Computed properties of Ti4V3MoN4 (Pmm2)

The starting structure is that of Ti2N (I4_1/amd), with 1/8 of the Ti replaced by Mo and 3/8 of the Ti replaced by V in one ordered arrangement.

Method
Structure relaxed by PBEsol in the program Quantum ESPRESSO. Relaxed separately: the machine-learned potential PET-MAD-S 1.6.

Computing times, on virtual CPUs of a shared server
Method | k-points | One run
PBEsol (Quantum ESPRESSO) | 7×8×4 | 5.8 min on 16 CPUs
PET-MAD-S 1.6 | n/a | under 1 s on 1 CPU
One run is the wall time to compute the 12-atom cell from scratch, at fixed geometry with those k-points, plus any analysis of its bands, orbitals and charges, which differs between methods.

The density of states is a broadened average over interpolated bands, and can be 20% or more from the value at the Fermi level itself.

Structure
{"space_group": "Pmm2 (No. 25)", "abc_angstrom": [3.927, 4.19, 8.52], "angles": [90, 90, 90], "sites": [["N", "1b", 0, 0.5, 0.7552], ["N", "1a", 0, 0, 0.9979], ["N", "1c", 0.5, 0, 0.252], ["N", "1d", 0.5, 0.5, 0.4911], ["Ti", "1a", 0, 0, 0.7629], ["Ti", "1b", 0, 0.5, 0.9938], ["Ti", "1d", 0.5, 0.5, 0.2578], ["Ti", "1c", 0.5, 0, 0.4884], ["V", "1b", 0, 0.5, 0.5219], ["V", "1a", 0, 0, 0.2259], ["V", "1c", 0.5, 0, 0.0227], ["Mo", "1d", 0.5, 0.5, 0.7306]]}

Properties
Formation energy (eV/atom): PBEsol gives −1.178, PET-MAD-S 1.6 gives −1.176
Volume per atom (Å³): PBEsol gives 11.68, PET-MAD-S 1.6 gives 11.73
Bulk modulus (GPa): PET-MAD-S 1.6 gives 199
Density of states within 0.4 eV of E_F (states/eV per atom): PBEsol gives 0.68

It has no band gap in PBEsol, and the states at the Fermi level are mainly V d and Ti d. The tight-binding model GFN1-xTB has no result, as it failed a test of convergence.

Stability
At 0 K, PET-MAD-S 1.6 finds no imaginary vibration in a supercell of 48 atoms.